Relaxed structures from a DFT study of As on Ga's site in GaN (P63mc); neutral

They can include metastable forms, forms that only their symmetry keeps from distorting, and reference structures, such as a clean host or a free molecule. Many lattices were held, and may come from another functional.

A supercell with the defect (1 As, 35 Ga and 36 N atoms), relaxed in r2SCAN:
72
Lattice="9.567 0 0 4.7835 8.2853 0 0 0 10.3854" pbc="T T T"
As 9.57 1.844 0.012
Ga 4.786 4.606 0.01
Ga 9.57 7.367 0.01
N 3.175 1.832 1.936
N 6.386 1.832 1.936
N 7.981 4.594 1.936
N 11.148 4.594 1.936
N 6.376 7.374 1.935
N 12.753 7.375 1.935
N 4.781 4.6 1.958
N 9.564 7.362 1.956
Ga 4.781 0.922 2.587
Ga 3.178 3.675 2.59
Ga 6.384 3.675 2.59
Ga 7.967 6.439 2.587
Ga 11.162 6.44 2.587
Ga 4.781 6.452 2.59
Ga 1.624 0.899 2.681
Ga 7.938 0.899 2.681
N 9.565 1.838 2.733
Ga 9.565 3.717 2.681
N 4.786 0.925 4.537
N 3.191 3.684 4.544
N 6.382 3.684 4.544
N 4.787 6.448 4.544
N 7.973 6.444 4.537
N 11.167 6.445 4.537
N 1.693 0.867 4.635
N 7.88 0.868 4.635
N 9.57 3.794 4.635
Ga 9.57 1.843 4.934
Ga 3.219 1.847 5.207
Ga 6.353 1.847 5.207
Ga 4.786 4.605 5.177
Ga 7.959 4.627 5.208
Ga 11.181 4.627 5.208
Ga 6.392 7.342 5.208
Ga 12.748 7.342 5.208
Ga 9.57 7.367 5.171
N 9.564 1.839 7.02
N 4.781 4.601 7.14
N 9.564 7.363 7.137
N 3.205 1.851 7.158
N 6.357 1.851 7.158
N 7.95 4.611 7.158
N 11.178 4.611 7.158
N 6.375 7.34 7.158
N 12.755 7.34 7.158
Ga 1.572 0.931 7.661
Ga 7.99 0.931 7.661
Ga 9.564 3.657 7.662
Ga 4.781 0.914 7.788
Ga 3.194 3.685 7.787
Ga 6.368 3.685 7.787
Ga 4.781 6.434 7.787
Ga 7.974 6.444 7.788
Ga 11.155 6.445 7.788
N 1.554 0.948 9.639
N 8.018 0.948 9.639
N 9.57 3.636 9.639
N 4.786 0.919 9.746
N 3.194 3.686 9.744
N 6.379 3.686 9.744
N 4.786 6.444 9.744
N 7.979 6.449 9.746
N 11.161 6.449 9.746
Ga 3.186 1.849 10.372
Ga 6.386 1.849 10.372
Ga 7.973 4.598 10.372
Ga 11.166 4.599 10.372
Ga 6.374 7.37 10.372
Ga 12.766 7.37 10.372

A supercell with the defect (1 As, 95 Ga and 96 N atoms), relaxed in r2SCAN:
192
Lattice="12.756 0 0 6.378 11.047 0 0 0 15.5782" pbc="T T T"
As 12.757 1.841 0.029
Ga 4.784 4.603 0
Ga 7.974 4.603 0
Ga 11.158 4.596 -0.001
Ga 14.356 4.596 -0.002
Ga 6.379 7.366 0
Ga 12.757 7.364 0.001
Ga 7.965 10.127 -0.001
Ga 11.161 10.128 0.001
Ga 14.352 10.128 0.001
N 3.176 1.834 1.946
N 6.378 1.84 1.947
N 9.579 1.834 1.946
N 11.173 4.596 1.948
N 14.338 4.595 1.947
N 9.567 7.364 1.948
N 15.944 7.364 1.947
N 7.972 10.14 1.948
N 17.539 10.14 1.946
N 4.777 4.599 1.954
N 7.978 4.599 1.954
N 6.378 7.371 1.954
N 12.756 7.363 1.954
N 11.16 10.126 1.953
N 14.351 10.126 1.953
Ga 4.783 0.922 2.596
Ga 7.973 0.922 2.596
Ga 3.178 3.676 2.603
Ga 6.378 3.682 2.595
Ga 9.577 3.676 2.604
Ga 4.783 6.444 2.595
Ga 7.972 6.444 2.595
Ga 11.16 6.442 2.597
Ga 14.351 6.442 2.597
Ga 6.378 9.218 2.603
Ga 9.565 9.205 2.597
Ga 12.756 9.205 2.598
Ga 15.946 9.205 2.596
Ga 1.625 0.902 2.699
Ga 11.131 0.903 2.698
N 12.756 1.841 2.747
Ga 12.756 3.718 2.7
N 4.799 0.922 4.548
N 7.959 0.922 4.548
N 6.379 3.684 4.548
N 4.785 6.445 4.548
N 7.973 6.444 4.549
N 11.154 6.456 4.549
N 14.36 6.456 4.549
N 9.574 9.193 4.549
N 15.94 9.194 4.548
N 3.189 3.682 4.558
N 9.569 3.682 4.558
N 6.379 9.209 4.558
N 12.757 9.206 4.55
N 1.694 0.865 4.651
N 11.064 0.865 4.651
N 12.758 3.797 4.652
Ga 12.757 1.842 4.978
Ga 3.221 1.843 5.23
Ga 6.379 1.842 5.192
Ga 9.537 1.842 5.229
Ga 4.786 4.604 5.189
Ga 7.973 4.604 5.189
Ga 11.147 4.629 5.229
Ga 14.368 4.63 5.23
Ga 6.379 7.365 5.189
Ga 9.567 7.365 5.192
Ga 12.757 7.364 5.188
Ga 15.946 7.365 5.192
Ga 7.988 10.101 5.229
Ga 11.161 10.128 5.188
Ga 14.352 10.128 5.188
Ga 17.526 10.101 5.229
N 6.377 1.841 7.149
N 12.755 1.84 7.079
N 4.788 4.605 7.146
N 7.967 4.605 7.146
N 6.377 7.358 7.146
N 9.566 7.364 7.149
N 12.755 7.364 7.146
N 15.945 7.364 7.149
N 11.161 10.126 7.146
N 14.35 10.126 7.146
N 9.548 1.85 7.176
N 3.206 1.85 7.176
N 11.144 4.613 7.175
N 14.367 4.613 7.176
N 7.973 10.106 7.175
N 17.538 10.106 7.176
Ga 1.578 0.929 7.74
Ga 11.176 0.929 7.74
Ga 12.756 3.663 7.74
Ga 4.789 0.917 7.793
Ga 7.966 0.917 7.793
Ga 3.199 3.688 7.796
Ga 6.378 3.682 7.786
Ga 9.557 3.687 7.796
Ga 4.783 6.444 7.786
Ga 7.972 6.444 7.786
Ga 11.16 6.45 7.793
Ga 14.351 6.45 7.794
Ga 6.377 9.194 7.796
Ga 9.572 9.202 7.794
Ga 12.755 9.205 7.782
Ga 15.939 9.202 7.794
N 1.6 0.918 9.717
N 4.791 0.917 9.748
N 7.966 0.917 9.748
N 11.157 0.918 9.717
N 3.197 3.687 9.748
N 6.379 3.683 9.746
N 9.56 3.687 9.748
N 12.757 3.688 9.717
N 4.784 6.445 9.746
N 7.973 6.445 9.746
N 11.162 6.453 9.748
N 14.351 6.453 9.749
N 6.379 9.197 9.748
N 9.575 9.202 9.748
N 12.757 9.206 9.742
N 15.938 9.202 9.748
Ga 12.757 1.842 10.32
Ga 3.192 1.841 10.356
Ga 6.379 1.843 10.386
Ga 9.565 1.841 10.356
Ga 4.787 4.605 10.385
Ga 7.97 4.605 10.385
Ga 11.162 4.605 10.356
Ga 14.352 4.605 10.356
Ga 6.379 7.362 10.385
Ga 9.567 7.365 10.386
Ga 12.757 7.369 10.383
Ga 15.946 7.365 10.386
Ga 7.975 10.125 10.356
Ga 11.165 10.125 10.383
Ga 14.348 10.125 10.383
Ga 17.539 10.125 10.356
N 3.194 1.844 12.318
N 6.377 1.841 12.345
N 9.56 1.844 12.318
N 12.755 1.84 12.276
N 4.785 4.603 12.343
N 7.97 4.603 12.343
N 11.155 4.606 12.318
N 14.355 4.606 12.319
N 6.377 7.362 12.343
N 9.566 7.364 12.345
N 12.755 7.365 12.342
N 15.944 7.364 12.345
N 7.971 10.119 12.318
N 11.162 10.125 12.342
N 14.348 10.125 12.341
N 17.539 10.118 12.318
Ga 1.592 0.921 12.89
Ga 11.162 0.921 12.89
Ga 12.755 3.679 12.89
Ga 4.78 0.92 12.972
Ga 7.974 0.92 12.972
Ga 3.188 3.682 12.964
Ga 6.377 3.683 12.981
Ga 9.566 3.682 12.964
Ga 4.783 6.443 12.981
Ga 7.971 6.443 12.981
Ga 11.162 6.441 12.972
Ga 14.348 6.442 12.972
Ga 6.377 9.205 12.964
Ga 9.565 9.207 12.972
Ga 12.755 9.205 12.981
Ga 15.945 9.207 12.972
N 1.551 0.947 14.849
N 11.206 0.947 14.849
N 12.757 3.631 14.85
N 4.771 0.922 14.932
N 7.987 0.922 14.931
N 3.185 3.681 14.926
N 6.379 3.683 14.937
N 9.572 3.681 14.926
N 4.784 6.445 14.937
N 7.974 6.445 14.937
N 11.168 6.433 14.932
N 14.345 6.433 14.932
N 6.379 9.212 14.926
N 9.56 9.217 14.932
N 12.757 9.206 14.937
N 15.953 9.218 14.932
Ga 3.186 1.85 15.576
Ga 6.379 1.842 15.574
Ga 9.572 1.849 15.576
Ga 9.568 7.365 15.575
Ga 15.946 7.365 15.574
Ga 17.549 10.127 15.576

A supercell with the defect (1 As, 35 Ga and 36 N atoms), relaxed in HSE06 with r2SCAN's correction to the forces for the k-mesh:
72
Lattice="9.5511 0 0 4.7755 8.2715 0 0 0 10.3603" pbc="T T T"
As 9.553 1.841 0.005
Ga 4.778 4.597 0.009
Ga 9.554 7.355 0.009
N 3.169 1.828 1.932
N 6.376 1.829 1.932
N 7.969 4.586 1.932
N 11.129 4.586 1.932
N 6.365 7.363 1.932
N 12.732 7.363 1.932
N 4.773 4.593 1.953
N 9.548 7.35 1.951
Ga 4.773 0.92 2.579
Ga 3.173 3.669 2.583
Ga 6.374 3.669 2.583
Ga 4.773 6.441 2.583
Ga 7.954 6.429 2.579
Ga 11.144 6.429 2.579
Ga 1.619 0.9 2.674
Ga 7.927 0.9 2.675
N 9.549 1.836 2.734
Ga 9.549 3.708 2.675
N 4.778 0.924 4.527
N 3.186 3.678 4.534
N 6.371 3.678 4.534
N 4.779 6.437 4.534
N 7.96 6.434 4.527
N 11.148 6.435 4.527
N 1.691 0.866 4.627
N 7.866 0.866 4.627
N 9.554 3.789 4.627
Ga 9.554 1.84 4.92
Ga 3.213 1.843 5.194
Ga 6.343 1.843 5.194
Ga 4.778 4.598 5.164
Ga 7.946 4.619 5.194
Ga 11.161 4.62 5.194
Ga 6.381 7.33 5.194
Ga 12.726 7.33 5.194
Ga 9.554 7.355 5.158
N 9.549 1.836 7.008
N 3.2 1.848 7.142
N 6.346 1.847 7.142
N 4.773 4.593 7.124
N 7.937 4.603 7.142
N 11.16 4.604 7.142
N 6.365 7.328 7.142
N 9.549 7.35 7.122
N 12.733 7.328 7.142
Ga 1.569 0.929 7.64
Ga 7.978 0.929 7.64
Ga 9.549 3.65 7.64
Ga 4.773 0.912 7.767
Ga 3.188 3.679 7.766
Ga 6.358 3.678 7.766
Ga 4.774 6.424 7.766
Ga 7.961 6.433 7.768
Ga 11.137 6.434 7.768
N 1.544 0.95 9.617
N 8.013 0.951 9.617
N 9.554 3.621 9.617
N 4.778 0.918 9.723
N 3.188 3.68 9.721
N 6.368 3.68 9.721
N 4.779 6.433 9.721
N 7.966 6.438 9.723
N 11.143 6.438 9.723
Ga 3.18 1.846 10.346
Ga 6.376 1.847 10.347
Ga 7.96 4.589 10.347
Ga 11.148 4.589 10.347
Ga 6.362 7.357 10.347
Ga 12.746 7.357 10.347

A supercell with the defect (1 As, 35 Ga and 36 N atoms), relaxed in PBEsol with r2SCAN's correction to the forces for the k-mesh:
72
Lattice="9.5416 0 0 4.7708 8.2633 0 0 0 10.3637" pbc="T T T"
As 9.544 1.838 0.036
Ga 4.774 4.593 0.009
Ga 9.544 7.348 0.009
N 3.169 1.828 1.933
N 6.367 1.828 1.932
N 7.958 4.583 1.933
N 11.12 4.584 1.933
N 6.359 7.353 1.933
N 12.719 7.353 1.932
N 4.768 4.588 1.952
N 9.539 7.342 1.951
Ga 4.768 0.919 2.581
Ga 3.17 3.666 2.585
Ga 6.366 3.666 2.584
Ga 4.768 6.433 2.584
Ga 7.946 6.423 2.581
Ga 11.133 6.423 2.581
Ga 1.621 0.896 2.67
Ga 7.916 0.897 2.669
N 9.54 1.834 2.669
Ga 9.539 3.71 2.67
N 4.774 0.923 4.527
N 3.183 3.675 4.534
N 6.366 3.675 4.534
N 4.774 6.431 4.534
N 7.953 6.428 4.527
N 11.137 6.429 4.527
N 1.679 0.871 4.62
N 7.869 0.872 4.619
N 9.545 3.775 4.62
Ga 9.545 1.839 4.953
Ga 3.209 1.843 5.195
Ga 6.338 1.843 5.195
Ga 4.774 4.593 5.167
Ga 7.938 4.614 5.196
Ga 11.151 4.614 5.196
Ga 6.374 7.324 5.196
Ga 9.545 7.348 5.162
Ga 12.716 7.324 5.195
N 9.539 1.833 7.017
N 3.195 1.846 7.141
N 6.34 1.845 7.14
N 4.768 4.588 7.125
N 7.929 4.597 7.142
N 11.148 4.598 7.141
N 6.357 7.321 7.141
N 9.539 7.342 7.122
N 12.721 7.321 7.14
Ga 1.571 0.926 7.656
Ga 7.965 0.926 7.655
Ga 9.539 3.65 7.656
Ga 4.768 0.911 7.772
Ga 3.185 3.675 7.771
Ga 6.351 3.674 7.771
Ga 4.768 6.417 7.771
Ga 7.953 6.427 7.772
Ga 11.125 6.427 7.772
N 1.568 0.936 9.624
N 7.979 0.935 9.623
N 9.546 3.644 9.624
N 4.774 0.916 9.724
N 3.186 3.677 9.723
N 6.362 3.676 9.723
N 4.774 6.427 9.723
N 7.958 6.431 9.725
N 11.131 6.431 9.724
Ga 3.181 1.843 10.351
Ga 6.366 1.843 10.351
Ga 7.952 4.588 10.351
Ga 11.137 4.589 10.351
Ga 6.359 7.348 10.351
Ga 12.73 7.348 10.351
